Relaxed structures: HfZrO4

In HfZrO4, every Hf atom was replaced by Ti, Ge or Nb. Each began in the structure of HfZrO4, and the atoms and the lattice relaxed within its symmetry.

GeZrO4 (Pban), held on the lattice of HfZrO4, relaxed in PBE (VASP):
{"group": "Pban", "origin": 2, "cell": {"a": 5.1, "b": 5.255, "c": 5.098}, "sites": [["Ge", "2c", 0.25, 0.75, 0.5], ["O", "8m", 0.0573, 0.575, 0.7508], ["Zr", "2a", 0.25, 0.25, 0]]}
